Fe2Pd5Cu3B2 (F-43m)

The starting structure is that of Pd5Cu5B2 (F-43m), with the Cu on one of its sites replaced by Fe.

Method
VASP relaxed the atoms and the lattice in PBE, with PBE PAW potentials (B, Fe_pv, Cu, Pd), a 520 eV cutoff, Gaussian smearing of 0.1 eV and 4×4×4 k-points along the computed cell's own vectors. The spins are collinear and spin–orbit coupling is left out, so no moment has an orbital part. An atom's moment is the part within a sphere round it, so the atoms' moments needn't add up to the cell's. In a test, such moments on V to Ni lay typically 0.2 to 0.4 μB from measured ordered moments. In a test, a search of spin orders like the one below ended with antiparallel spins for three in four known antiferromagnets, and with parallel ones for seven in eight ferromagnets.

Computing times, on virtual CPUs of a shared Intel Xeon server
Method | k-points | Work | Runs | Total CPU time
PBE (VASP) | 4×4×4 | 1 cell of 24 atoms, relaxed | 6 | 2.3 h
A total includes any relaxation, mostly from another method's geometry, and further runs for band edges, spin states, other properties or references, whose cells and meshes can differ.

The PBE formation energy is against the pure elements, each relaxed by the same method, and has no fitted corrections. In a test on known compounds, such values lay typically 0.05 eV per atom from measured enthalpies, and over 0.18 in one case of ten. It doesn't show whether the crystal is stable against other compounds.

Structure
The crystal is cubic, F-43m (No. 216), with a = 10.636 Å. These and the sites are of the conventional cell, and the computed one has 24 atoms.

Element | Site | Position | Spin moment in PBE (μB)
B | 16e | 0.1132, 0.1132, 0.6132 | −0.02
Fe | 16e | 0.1716, 0.1716, 0.1716 | 2.54
Cu | 24f | 0, 0, 0.1753 | 0.04
Pd | 24g | 0.0542, 1/4, 3/4 | 0.02
Pd | 16e | 0.0938, 0.0938, 0.4062 | −0.01

Results
Net spin moment of the 24-atom cell: PBE gives 10.38 μB
Formation energy: PBE gives −0.097 eV/atom
Volume: PBE gives 12.54 Å³ per atom

In PBE the state given has parallel spins, and no gap or one of under 0.1 eV. Its spins started with sizes of 3 μB on Fe. The crystal was first relaxed from a start with parallel spins, and two other patterns of signs were then tried at that geometry. The first state is the one given. The nearest other had antiparallel spins that don't cancel, with a net moment of 5.08 μB for this cell, and lay 95 meV per atom of Fe above it. An order that wasn't tried may lie lower. The relaxation kept the symmetry of the atoms and their starting spins. Any distortions of under 0.02 Å were then averaged out.